Relaxed structures: Sn5SiGe6

In Sn5SiGe6, one Ge atom in 18 (site 1 of 3) was replaced by C, P or As. All runs used one cell of 36 atoms, in which the atoms and the lattice relaxed.

Sn5SiGe6 (P31m), relaxed in r2SCAN (our DFT code):
{"group": "P31m", "cell": {"a": 7.36, "c": 7.001}, "sites": [["Ge", "1a", 0, 0, 0.03], ["Ge", "2b", "1/3", "2/3", 0.9956], ["Ge", "3c", 0, 0.3098, 0.4939], ["Si", "1a", 0, 0, 0.3767], ["Sn", "2b", "1/3", "2/3", 0.3743], ["Sn", "3c", 0, 0.3254, 0.874]]}

Sn5SiGe6 (P31m), relaxed in vdW-DF-cx (VASP):
{"group": "P31m", "cell": {"a": 7.401, "c": 7.027}, "sites": [["Ge", "1a", 0, 0, 0.0303], ["Ge", "2b", "1/3", "2/3", 0.9952], ["Ge", "3c", 0, 0.3102, 0.4939], ["Si", "1a", 0, 0, 0.377], ["Sn", "2b", "1/3", "2/3", 0.3745], ["Sn", "3c", 0, 0.3251, 0.8739]]}

Sn5SiGe6 (P31m), relaxed in r2SCAN+D3(BJ) (our DFT code):
{"group": "P31m", "cell": {"a": 7.328, "c": 6.964}, "sites": [["Ge", "1a", 0, 0, 0.03], ["Ge", "2b", "1/3", "2/3", 0.9955], ["Ge", "3c", 0, 0.3099, 0.4938], ["Si", "1a", 0, 0, 0.3768], ["Sn", "2b", "1/3", "2/3", 0.3745], ["Sn", "3c", 0, 0.3254, 0.8739]]}

Sn5SiGe6 (P31m), relaxed in PBE (CP2K):
{"group": "P31m", "cell": {"a": 7.506, "c": 7.117}, "sites": [["Ge", "1a", 0, 0, 0.031], ["Ge", "2b", "1/3", "2/3", 0.9946], ["Ge", "3c", 0, 0.3089, 0.4937], ["Si", "1a", 0, 0, 0.377], ["Sn", "2b", "1/3", "2/3", 0.374], ["Sn", "3c", 0, 0.3249, 0.8746]]}

C substituting for Ge (site 1 of 3) in Sn5SiGe6 (P31m), 1 in 18, relaxed in r2SCAN (our DFT code):
36
Lattice="-6.2978 -3.636 6.9225 -6.3072 3.6363 -6.9309 -0.0044 -7.2804 -6.9309" pbc="T T T"
Sn -4.231 -4.843 -11.326
Sn -6.31 -1.243 -11.326
Si -8.747 -5.05 -11.096
Sn -10.425 -6.019 -8.138
Sn -2.112 -6.167 -7.774
Sn -6.334 -6.068 -7.796
Sn -8.421 -2.451 -7.796
Sn -4.156 -2.4 -7.823
Sn -6.397 1.255 -7.774
Ge -4.201 -4.851 -6.962
Ge -6.301 -1.213 -6.962
Ge -8.436 -4.87 -6.81
Si -8.437 -4.871 -4.379
Sn -4.205 -4.843 -4.339
Sn -6.297 -1.221 -4.339
Si -2.082 -1.202 -4.322
Sn -6.03 -8.608 -4.221
Sn -10.47 -0.918 -4.221
Ge -2.164 -6.318 -3.508
Ge -10.371 -5.987 -3.53
Ge -6.429 -6.002 -3.508
Ge -8.412 -2.567 -3.508
Ge -4.033 -2.329 -3.531
Ge -6.554 1.285 -3.508
Sn -6.336 -6.012 -0.855
Sn -8.375 -2.482 -0.855
Sn -4.142 -2.392 -0.915
Ge -6.257 -8.521 -0.136
Ge -10.508 -1.158 -0.136
Ge -4.203 -4.802 0.053
Ge -6.26 -1.239 0.053
Ge -8.415 -4.858 0.205
Ge -2.164 -1.249 0.332
Ge -6.407 -5.931 3.422
Ge -8.34 -2.583 3.422
C -4.018 -2.32 3.416

C substituting for Ge (site 1 of 3) in Sn5SiGe6 (P31m), 1 in 18, relaxed in PBEsol (our DFT code):
36
Lattice="-6.2798 -3.6257 6.8882 -6.3 3.644 -6.8969 0.0058 -7.278 -6.8969" pbc="T T T"
Sn -4.216 -4.841 -11.26
Sn -6.3 -1.231 -11.26
Si -8.726 -5.038 -11.027
Sn -10.396 -6.002 -8.113
Sn -6.316 -6.062 -7.763
Sn -8.408 -2.439 -7.763
Sn -4.144 -2.393 -7.785
Sn -2.102 -6.169 -7.738
Sn -6.393 1.264 -7.738
Ge -4.181 -4.842 -6.929
Ge -6.284 -1.201 -6.929
Ge -8.41 -4.856 -6.777
Si -8.412 -4.857 -4.353
Sn -4.188 -4.84 -4.314
Sn -6.286 -1.207 -4.314
Si -2.073 -1.197 -4.294
Sn -5.992 -8.6 -4.178
Sn -10.444 -0.889 -4.178
Ge -2.151 -6.319 -3.505
Ge -10.348 -5.974 -3.518
Ge -6.413 -5.998 -3.506
Ge -8.401 -2.555 -3.506
Ge -4.028 -2.326 -3.525
Ge -6.548 1.297 -3.505
Sn -6.315 -6.002 -0.857
Sn -8.356 -2.468 -0.857
Sn -4.133 -2.386 -0.914
Ge -6.225 -8.509 -0.134
Ge -10.481 -1.137 -0.134
Ge -4.184 -4.791 0.067
Ge -6.241 -1.228 0.067
Ge -8.384 -4.84 0.207
Ge -2.154 -1.244 0.341
Ge -6.381 -5.922 3.394
Ge -8.319 -2.565 3.394
C -4.009 -2.314 3.395

C substituting for Ge (site 1 of 3) in Sn5SiGe6 (P31m), 1 in 18, relaxed in r2SCAN+D3(BJ) (our DFT code):
36
Lattice="-6.2692 -3.6195 6.8913 -6.278 3.6188 -6.8997 -0.0051 -7.2463 -6.8997" pbc="T T T"
Sn -4.212 -4.822 -11.276
Sn -6.282 -1.237 -11.276
Si -8.708 -5.028 -11.045
Sn -10.378 -5.992 -8.101
Sn -6.305 -6.04 -7.763
Sn -8.383 -2.44 -7.763
Sn -4.137 -2.389 -7.79
Sn -2.103 -6.139 -7.739
Sn -6.368 1.249 -7.739
Ge -4.182 -4.828 -6.931
Ge -6.272 -1.208 -6.931
Ge -8.398 -4.848 -6.78
Si -8.399 -4.849 -4.361
Sn -4.187 -4.82 -4.319
Sn -6.268 -1.215 -4.319
Si -2.071 -1.196 -4.302
Sn -6.004 -8.568 -4.2
Sn -10.422 -0.916 -4.2
Ge -2.153 -6.29 -3.494
Ge -10.325 -5.961 -3.516
Ge -6.402 -5.975 -3.493
Ge -8.375 -2.557 -3.493
Ge -4.014 -2.318 -3.515
Ge -6.524 1.28 -3.494
Sn -6.308 -5.984 -0.852
Sn -8.336 -2.471 -0.852
Sn -4.123 -2.38 -0.911
Ge -6.228 -8.482 -0.136
Ge -10.46 -1.152 -0.136
Ge -4.184 -4.781 0.055
Ge -6.233 -1.233 0.055
Ge -8.378 -4.837 0.204
Ge -2.153 -1.243 0.333
Ge -6.376 -5.906 3.407
Ge -8.302 -2.569 3.407
C -4.002 -2.311 3.401

C substituting for Ge (site 1 of 3) in Sn5SiGe6 (P31m), 1 in 18, relaxed in PBE (CP2K):
36
Lattice="-6.4133 -3.7027 7.0351 -6.431 3.7243 -7.0398 0.0099 -7.4315 -7.0398" pbc="T T T"
Sn -4.299 -4.933 -11.5
Sn -6.421 -1.257 -11.5
Si -8.916 -5.147 -11.259
Sn -10.609 -6.125 -8.27
Sn -2.145 -6.3 -7.889
Sn -6.448 -6.182 -7.911
Sn -8.578 -2.493 -7.911
Sn -4.227 -2.441 -7.94
Sn -6.529 1.292 -7.889
Ge -4.265 -4.941 -7.076
Ge -6.411 -1.224 -7.076
Ge -8.579 -4.953 -6.904
Si -8.584 -4.956 -4.435
Sn -4.273 -4.939 -4.408
Sn -6.414 -1.231 -4.408
Si -2.118 -1.223 -4.385
Sn -6.118 -8.779 -4.282
Sn -10.662 -0.909 -4.282
Ge -2.202 -6.459 -3.567
Ge -10.553 -6.093 -3.584
Ge -6.543 -6.112 -3.566
Ge -8.564 -2.61 -3.566
Ge -4.105 -2.37 -3.599
Ge -6.695 1.323 -3.567
Sn -6.451 -6.129 -0.86
Sn -8.533 -2.523 -0.86
Sn -4.219 -2.436 -0.935
Ge -6.36 -8.687 -0.142
Ge -10.703 -1.164 -0.142
Ge -4.269 -4.888 0.049
Ge -6.367 -1.253 0.049
Ge -8.558 -4.941 0.22
Ge -2.21 -1.276 0.347
Ge -6.529 -6.04 3.475
Ge -8.495 -2.634 3.475
C -4.072 -2.351 3.461

P substituting for Ge (site 1 of 3) in Sn5SiGe6 (P31m), 1 in 18, relaxed in r2SCAN (our DFT code):
36
Lattice="-6.395 -3.6922 6.9647 -6.3919 3.6885 -6.9638 -0.0016 -7.3798 -6.9638" pbc="T T T"
Si -8.575 -4.951 -11.256
Sn -4.27 -4.91 -11.34
Sn -6.387 -1.243 -11.34
Sn -10.592 -6.115 -7.859
Sn -2.145 -6.222 -7.821
Sn -6.429 -6.134 -7.831
Sn -8.527 -2.501 -7.831
Sn -4.211 -2.431 -7.847
Sn -6.461 1.253 -7.821
Ge -4.263 -4.913 -7.008
Ge -6.386 -1.235 -7.008
Ge -8.505 -4.911 -6.786
Si -8.537 -4.929 -4.351
Sn -4.262 -4.915 -4.362
Sn -6.388 -1.234 -4.362
Sn -6.391 -8.609 -4.324
Sn -10.651 -1.23 -4.324
Si -2.137 -1.234 -4.338
Ge -2.154 -6.334 -3.527
Ge -10.507 -6.066 -3.538
Ge -6.532 -6.043 -3.522
Ge -8.499 -2.635 -3.522
Ge -4.111 -2.373 -3.529
Ge -6.563 1.301 -3.527
Sn -6.44 -6.105 -0.86
Sn -8.507 -2.525 -0.86
Sn -4.209 -2.43 -0.873
Ge -6.398 -8.608 -0.079
Ge -10.654 -1.237 -0.079
Ge -4.259 -4.904 -0.017
Ge -6.377 -1.236 -0.017
Ge -8.534 -4.927 0.204
Ge -2.15 -1.241 0.24
Ge -6.561 -6.066 3.444
Ge -8.534 -2.65 3.444
P -4.087 -2.359 3.427

P substituting for Ge (site 1 of 3) in Sn5SiGe6 (P31m), 1 in 18, relaxed in PBEsol (our DFT code):
36
Lattice="-6.3736 -3.6798 6.939 -6.3814 3.6844 -6.9437 0 -7.3686 -6.9437" pbc="T T T"
Sn -4.265 -4.902 -11.309
Sn -6.378 -1.242 -11.309
Si -8.549 -4.936 -11.218
Sn -2.141 -6.215 -7.802
Sn -10.566 -6.101 -7.839
Sn -6.407 -6.116 -7.813
Sn -8.5 -2.491 -7.813
Sn -4.197 -2.423 -7.826
Sn -6.453 1.253 -7.802
Ge -4.249 -4.9 -6.99
Ge -6.368 -1.23 -6.99
Ge -8.483 -4.898 -6.776
Sn -6.37 -8.583 -4.309
Si -8.523 -4.921 -4.35
Sn -4.253 -4.905 -4.348
Sn -10.618 -1.225 -4.309
Sn -6.374 -1.23 -4.348
Si -2.13 -1.23 -4.321
Ge -2.147 -6.321 -3.519
Ge -10.486 -6.054 -3.534
Ge -6.522 -6.027 -3.515
Ge -8.481 -2.635 -3.515
Ge -4.104 -2.37 -3.526
Ge -6.548 1.302 -3.519
Sn -6.421 -6.089 -0.862
Sn -8.484 -2.516 -0.862
Sn -4.197 -2.423 -0.875
Ge -6.381 -8.591 -0.088
Ge -10.631 -1.231 -0.088
Ge -4.242 -4.896 -0.016
Ge -6.361 -1.226 -0.016
Ge -8.506 -4.911 0.202
Ge -2.144 -1.238 0.248
Ge -6.533 -6.051 3.425
Ge -8.507 -2.633 3.425
P -4.079 -2.355 3.415

P substituting for Ge (site 1 of 3) in Sn5SiGe6 (P31m), 1 in 18, relaxed in r2SCAN+D3(BJ) (our DFT code):
36
Lattice="-6.3675 -3.6763 6.9314 -6.3608 3.6693 -6.9289 -0.0027 -7.3433 -6.9289" pbc="T T T"
Sn -4.25 -4.888 -11.282
Sn -6.358 -1.237 -11.282
Si -8.537 -4.929 -11.199
Sn -2.135 -6.192 -7.782
Sn -10.542 -6.087 -7.823
Sn -6.401 -6.107 -7.792
Sn -8.489 -2.49 -7.792
Sn -4.192 -2.42 -7.808
Sn -6.429 1.247 -7.782
Ge -4.244 -4.891 -6.973
Ge -6.358 -1.23 -6.973
Ge -8.466 -4.888 -6.751
Sn -6.362 -8.571 -4.299
Si -8.498 -4.907 -4.328
Sn -4.244 -4.893 -4.339
Sn -10.603 -1.224 -4.299
Sn -6.359 -1.229 -4.339
Si -2.127 -1.228 -4.317
Ge -2.145 -6.304 -3.509
Ge -10.46 -6.039 -3.52
Ge -6.503 -6.016 -3.504
Ge -8.462 -2.623 -3.504
Ge -4.093 -2.363 -3.511
Ge -6.532 1.295 -3.509
Sn -6.411 -6.076 -0.855
Sn -8.468 -2.514 -0.855
Sn -4.19 -2.419 -0.868
Ge -6.37 -8.568 -0.078
Ge -10.604 -1.232 -0.078
Ge -4.241 -4.881 -0.014
Ge -6.347 -1.232 -0.014
Ge -8.496 -4.905 0.204
Ge -2.141 -1.236 0.24
Ge -6.532 -6.039 3.428
Ge -8.496 -2.638 3.428
P -4.069 -2.349 3.41

P substituting for Ge (site 1 of 3) in Sn5SiGe6 (P31m), 1 in 18, relaxed in PBE (CP2K):
36
Lattice="-6.4958 -3.7504 7.0801 -6.5118 3.7625 -7.0883 0.0026 -7.5206 -7.0883" pbc="T T T"
Si -8.725 -5.038 -11.454
Sn -4.35 -5 -11.544
Sn -6.505 -1.267 -11.544
Sn -2.181 -6.343 -7.96
Sn -10.773 -6.22 -7.996
Sn -6.536 -6.235 -7.975
Sn -8.667 -2.543 -7.975
Sn -4.28 -2.471 -7.984
Sn -6.584 1.282 -7.96
Ge -4.331 -4.999 -7.139
Ge -6.495 -1.252 -7.139
Ge -8.647 -4.992 -6.909
Sn -6.494 -8.751 -4.414
Si -8.687 -5.016 -4.44
Sn -4.333 -5.002 -4.443
Sn -6.498 -1.251 -4.443
Si -2.17 -1.253 -4.411
Sn -10.825 -1.248 -4.414
Ge -2.192 -6.463 -3.593
Ge -10.683 -6.168 -3.609
Ge -6.653 -6.142 -3.59
Ge -8.645 -2.691 -3.59
Ge -4.177 -2.412 -3.602
Ge -6.693 1.333 -3.593
Sn -6.55 -6.212 -0.879
Sn -8.654 -2.566 -0.879
Sn -4.277 -2.469 -0.893
Ge -6.503 -8.762 -0.092
Ge -10.84 -1.25 -0.092
Ge -4.323 -4.994 -0.029
Ge -6.486 -1.247 -0.029
Ge -8.672 -5.006 0.21
Ge -2.187 -1.263 0.255
Ge -6.666 -6.163 3.495
Ge -8.67 -2.691 3.495
P -4.148 -2.395 3.481

As substituting for Ge (site 1 of 3) in Sn5SiGe6 (P31m), 1 in 18, relaxed in r2SCAN (our DFT code):
36
Lattice="-6.3991 -3.6945 6.9775 -6.4086 3.7018 -6.9824 0.0016 -7.401 -6.9824" pbc="T T T"
Sn -4.276 -4.927 -11.356
Sn -6.405 -1.24 -11.356
Si -8.51 -4.914 -11.321
Sn -2.143 -6.227 -7.85
Sn -6.44 -6.133 -7.858
Sn -8.532 -2.511 -7.858
Sn -4.219 -2.436 -7.863
Sn -6.464 1.257 -7.85
Sn -10.622 -6.133 -7.814
Ge -4.267 -4.923 -7.027
Ge -6.397 -1.234 -7.027
Ge -8.517 -4.918 -6.794
Sn -6.46 -8.593 -4.372
Si -8.546 -4.934 -4.359
Sn -4.265 -4.924 -4.373
Sn -10.672 -1.298 -4.372
Sn -6.397 -1.232 -4.373
Si -2.14 -1.235 -4.35
Ge -2.143 -6.337 -3.536
Ge -10.523 -6.075 -3.549
Ge -6.55 -6.051 -3.536
Ge -8.515 -2.647 -3.536
Ge -4.119 -2.378 -3.533
Ge -6.559 1.313 -3.536
Sn -6.452 -6.122 -0.873
Sn -8.528 -2.527 -0.873
Sn -4.212 -2.432 -0.864
Ge -6.412 -8.619 -0.061
Ge -10.67 -1.243 -0.061
Ge -4.261 -4.927 -0.041
Ge -6.398 -1.226 -0.041
Ge -8.54 -4.931 0.199
Ge -2.132 -1.231 0.217
Ge -6.567 -6.08 3.447
Ge -8.549 -2.648 3.447
As -4.113 -2.375 3.428

As substituting for Ge (site 1 of 3) in Sn5SiGe6 (P31m), 1 in 18, relaxed in PBEsol (our DFT code):
36
Lattice="-6.3869 -3.6875 6.9519 -6.3946 3.6937 -6.9557 0.0015 -7.3847 -6.9557" pbc="T T T"
Si -8.494 -4.904 -11.27
Sn -4.267 -4.916 -11.314
Sn -6.391 -1.237 -11.314
Sn -2.14 -6.218 -7.82
Sn -10.599 -6.119 -7.783
Sn -6.425 -6.121 -7.828
Sn -8.513 -2.504 -7.828
Sn -4.207 -2.429 -7.835
Sn -6.455 1.255 -7.82
Ge -4.257 -4.911 -7.003
Ge -6.382 -1.231 -7.003
Ge -8.498 -4.906 -6.77
Sn -4.258 -4.914 -4.354
Sn -6.385 -1.23 -4.354
Sn -6.445 -8.576 -4.347
Si -8.531 -4.926 -4.343
Sn -10.649 -1.294 -4.347
Si -2.136 -1.233 -4.331
Ge -2.138 -6.32 -3.525
Ge -10.504 -6.064 -3.537
Ge -6.538 -6.037 -3.522
Ge -8.497 -2.643 -3.522
Ge -4.113 -2.375 -3.524
Ge -6.543 1.308 -3.525
Sn -6.438 -6.107 -0.867
Sn -8.508 -2.522 -0.867
Sn -4.204 -2.427 -0.863
Ge -6.401 -8.602 -0.065
Ge -10.65 -1.243 -0.065
Ge -4.251 -4.916 -0.038
Ge -6.383 -1.223 -0.038
Ge -8.522 -4.92 0.199
Ge -2.13 -1.23 0.223
Ge -6.554 -6.069 3.432
Ge -8.533 -2.641 3.432
As -4.105 -2.37 3.418

As substituting for Ge (site 1 of 3) in Sn5SiGe6 (P31m), 1 in 18, relaxed in vdW-DF-cx (VASP):
36
Lattice="-6.4261 -3.7101 7.0028 -6.434 3.7164 -7.0068 0.0015 -7.4302 -7.0068" pbc="T T T"
Sn -4.294 -4.947 -11.4
Sn -6.431 -1.245 -11.4
Si -8.551 -4.937 -11.349
Sn -2.154 -6.258 -7.879
Sn -6.464 -6.159 -7.886
Sn -8.566 -2.518 -7.886
Sn -4.232 -2.443 -7.897
Sn -6.497 1.264 -7.879
Sn -10.663 -6.156 -7.841
Ge -4.283 -4.94 -7.055
Ge -6.42 -1.239 -7.055
Ge -8.548 -4.935 -6.821
Sn -6.482 -8.629 -4.376
Si -8.585 -4.956 -4.377
Sn -4.285 -4.944 -4.388
Sn -10.714 -1.299 -4.376
Sn -6.424 -1.239 -4.388
Si -2.149 -1.241 -4.363
Ge -10.571 -6.103 -3.565
Ge -2.153 -6.358 -3.55
Ge -6.577 -6.073 -3.547
Ge -8.548 -2.659 -3.547
Ge -4.14 -2.39 -3.549
Ge -6.582 1.314 -3.55
Sn -6.477 -6.143 -0.875
Sn -8.559 -2.538 -0.875
Sn -4.229 -2.441 -0.871
Ge -6.441 -8.654 -0.068
Ge -10.716 -1.251 -0.068
Ge -4.277 -4.945 -0.034
Ge -6.421 -1.231 -0.034
Ge -8.575 -4.951 0.201
Ge -2.144 -1.238 0.229
As -4.131 -2.385 3.446
Ge -6.594 -6.107 3.458
Ge -8.586 -2.657 3.458

As substituting for Ge (site 1 of 3) in Sn5SiGe6 (P31m), 1 in 18, relaxed in r2SCAN+D3(BJ) (our DFT code):
36
Lattice="-6.3696 -3.6775 6.946 -6.3794 3.6852 -6.9509 0.0017 -7.3673 -6.9509" pbc="T T T"
Si -8.471 -4.891 -11.269
Sn -4.257 -4.905 -11.305
Sn -6.376 -1.234 -11.305
Sn -2.133 -6.199 -7.815
Sn -10.573 -6.104 -7.782
Sn -6.41 -6.106 -7.824
Sn -8.493 -2.499 -7.824
Sn -4.2 -2.425 -7.829
Sn -6.435 1.252 -7.815
Ge -4.247 -4.901 -6.995
Ge -6.368 -1.228 -6.995
Ge -8.478 -4.895 -6.764
Sn -6.431 -8.553 -4.35
Sn -4.245 -4.901 -4.353
Sn -10.623 -1.293 -4.35
Sn -6.367 -1.226 -4.353
Si -8.507 -4.911 -4.34
Si -2.13 -1.23 -4.331
Ge -2.133 -6.307 -3.52
Ge -10.475 -6.048 -3.533
Ge -6.519 -6.023 -3.52
Ge -8.476 -2.634 -3.52
Ge -4.101 -2.368 -3.516
Ge -6.529 1.306 -3.52
Sn -6.422 -6.093 -0.869
Sn -8.488 -2.515 -0.869
Sn -4.193 -2.421 -0.859
Ge -6.382 -8.58 -0.062
Ge -10.621 -1.237 -0.062
Ge -4.241 -4.905 -0.039
Ge -6.368 -1.22 -0.039
Ge -8.501 -4.908 0.198
Ge -2.121 -1.225 0.218
Ge -6.537 -6.052 3.431
Ge -8.51 -2.635 3.431
As -4.095 -2.364 3.411

As substituting for Ge (site 1 of 3) in Sn5SiGe6 (P31m), 1 in 18, relaxed in PBE (CP2K):
36
Lattice="-6.5174 -3.7628 7.0971 -6.5238 3.768 -7.1001 0.0013 -7.5338 -7.1001" pbc="T T T"
Si -8.67 -5.006 -11.507
Sn -4.354 -5.014 -11.55
Sn -6.519 -1.264 -11.55
Sn -2.183 -6.343 -7.98
Sn -6.559 -6.243 -7.987
Sn -8.686 -2.559 -7.987
Sn -4.292 -2.478 -7.993
Sn -6.585 1.281 -7.98
Sn -10.814 -6.244 -7.939
Ge -4.345 -5.011 -7.15
Ge -6.512 -1.257 -7.15
Ge -8.671 -5.006 -6.901
Sn -6.575 -8.751 -4.445
Si -8.703 -5.025 -4.43
Sn -4.343 -5.014 -4.448
Sn -10.866 -1.318 -4.445
Sn -6.514 -1.255 -4.448
Si -2.178 -1.257 -4.42
Ge -2.182 -6.458 -3.598
Ge -10.708 -6.182 -3.608
Ge -6.675 -6.156 -3.596
Ge -8.669 -2.703 -3.596
Ge -4.188 -2.418 -3.599
Ge -6.684 1.339 -3.598
Sn -6.573 -6.231 -0.882
Sn -8.683 -2.577 -0.882
Sn -4.286 -2.475 -0.88
Ge -6.533 -8.775 -0.065
Ge -10.866 -1.27 -0.065
Ge -4.339 -5.016 -0.046
Ge -6.513 -1.249 -0.046
Ge -8.697 -5.021 0.211
Ge -2.172 -1.254 0.23
Ge -6.695 -6.187 3.504
Ge -8.705 -2.704 3.504
As -4.184 -2.416 3.49
